Relaxed structures: Ba2SeTe

In Ba2SeTe, a fraction x of the Ba atoms was replaced by Sr. Every composition used one cell of 12 atoms with 6 of these sites, and the atoms and the lattice relaxed.

Ba2SeTe (R-3m), relaxed in vdW-DF3-opt1 (Quantum ESPRESSO):
{"group": "R-3m", "cell": {"a": 4.777, "c": 23.496}, "sites": [["Ba", "6c", 0, 0, 0.245], ["Se", "3b", 0, 0, 0.5], ["Te", "3a", 0, 0, 0]]}

Ba2SeTe (R-3m), relaxed in r2SCAN+rVV10 (our DFT code):
{"group": "R-3m", "cell": {"a": 4.81, "c": 23.645}, "sites": [["Ba", "6c", 0, 0, 0.2451], ["Se", "3b", 0, 0, 0.5], ["Te", "3a", 0, 0, 0]]}

Ba4Sr2Se3Te3 (P-1), relaxed in PBEsol (our DFT code):
{"group": "P-1", "cell": {"a": 8.115, "b": 8.115, "c": 8.137, "alpha": 70.65, "beta": 80.49, "gamma": 60.02}, "sites": [["Ba", "2i", 0.0031, 0.2439, 0.2652], ["Ba", "2i", 0.3338, 0.0895, 0.7352], ["Se", "1g", 0, 0.5, 0.5], ["Se", "2i", 0.3409, 0.8173, 0.5007], ["Sr", "2i", 0.3329, 0.5795, 0.2655], ["Te", "1a", 0, 0, 0], ["Te", "2i", 0.3396, 0.3409, 0.0002]]}

Ba4Sr2Se3Te3 (P-1), relaxed in r2SCAN+rVV10 (our DFT code):
{"group": "P-1", "cell": {"a": 8.194, "b": 8.196, "c": 8.209, "alpha": 70.64, "beta": 80.49, "gamma": 60.01}, "sites": [["Ba", "2i", 0.0031, 0.2438, 0.2652], ["Ba", "2i", 0.3338, 0.0895, 0.7352], ["Se", "1g", 0, 0.5, 0.5], ["Se", "2i", 0.3412, 0.8166, 0.5004], ["Sr", "2i", 0.3329, 0.5795, 0.2653], ["Te", "1a", 0, 0, 0], ["Te", "2i", 0.3398, 0.341, 0.0004]]}

Ba2Sr4Se3Te3 (C2/m), relaxed in PBEsol (our DFT code):
{"group": "C2/m", "cell": {"a": 7.983, "b": 13.807, "c": 8.014, "beta": 109.65}, "sites": [["Ba", "4i", 0.2454, 0, 0.7346], ["Se", "2d", 0, 0.5, 0.5], ["Se", "4h", 0, 0.1745, 0.5], ["Sr", "8j", 0.2441, 0.3339, 0.7347], ["Te", "2a", 0, 0, 0], ["Te", "4g", 0, 0.3266, 0]]}

Ba2Sr4Se3Te3 (C2/m), relaxed in vdW-DF3-opt1 (Quantum ESPRESSO):
{"group": "C2/m", "cell": {"a": 8.001, "b": 13.842, "c": 8.029, "beta": 109.67}, "sites": [["Ba", "4i", 0.2453, 0, 0.7345], ["Se", "2d", 0, 0.5, 0.5], ["Se", "4h", 0, 0.1751, 0.5], ["Sr", "8j", 0.244, 0.3341, 0.7345], ["Te", "2a", 0, 0, 0], ["Te", "4g", 0, 0.3261, 0]]}

Ba2Sr4Se3Te3 (C2/m), relaxed in r2SCAN+rVV10 (our DFT code):
{"group": "C2/m", "cell": {"a": 8.055, "b": 13.936, "c": 8.08, "beta": 109.66}, "sites": [["Ba", "4i", 0.2453, 0, 0.7345], ["Se", "2d", 0, 0.5, 0.5], ["Se", "4h", 0, 0.1749, 0.5], ["Sr", "8j", 0.2441, 0.3339, 0.7349], ["Te", "2a", 0, 0, 0], ["Te", "4g", 0, 0.3264, 0]]}

BaSr5Se3Te3 (Cm), relaxed in PBEsol (our DFT code):
{"group": "Cm", "cell": {"a": 7.902, "b": 13.686, "c": 7.932, "beta": 109.42}, "sites": [["Ba", "2a", 0.4111, 0.5, 0.7346], ["Se", "2a", 0.1735, 0, 0.4966], ["Se", "4b", 0.1612, 0.3293, 0.496], ["Sr", "2a", 0.4203, 0, 0.265], ["Sr", "4b", 0.4115, 0.1671, 0.7342], ["Sr", "4b", 0.4225, 0.3345, 0.265], ["Te", "2a", 0.1611, 0.5, 0.0048], ["Te", "4b", 0.1718, 0.1701, 0.0043]]}

BaSr5Se3Te3 (Cm), relaxed in r2SCAN+rVV10 (our DFT code):
{"group": "Cm", "cell": {"a": 7.972, "b": 13.807, "c": 7.996, "beta": 109.43}, "sites": [["Ba", "2a", 0.4111, 0.5, 0.7345], ["Se", "2a", 0.1737, 0, 0.4962], ["Se", "4b", 0.161, 0.3291, 0.4959], ["Sr", "2a", 0.4203, 0, 0.2649], ["Sr", "4b", 0.4116, 0.1671, 0.7344], ["Sr", "4b", 0.4225, 0.3345, 0.265], ["Te", "2a", 0.1611, 0.5, 0.0051], ["Te", "4b", 0.1719, 0.1702, 0.0044]]}

Sr2SeTe (R-3m), relaxed in r2SCAN+rVV10 (our DFT code):
{"group": "R-3m", "cell": {"a": 4.557, "c": 22.413}, "sites": [["Se", "3b", 0, 0, 0.5], ["Sr", "6c", 0, 0, 0.2449], ["Te", "3a", 0, 0, 0]]}
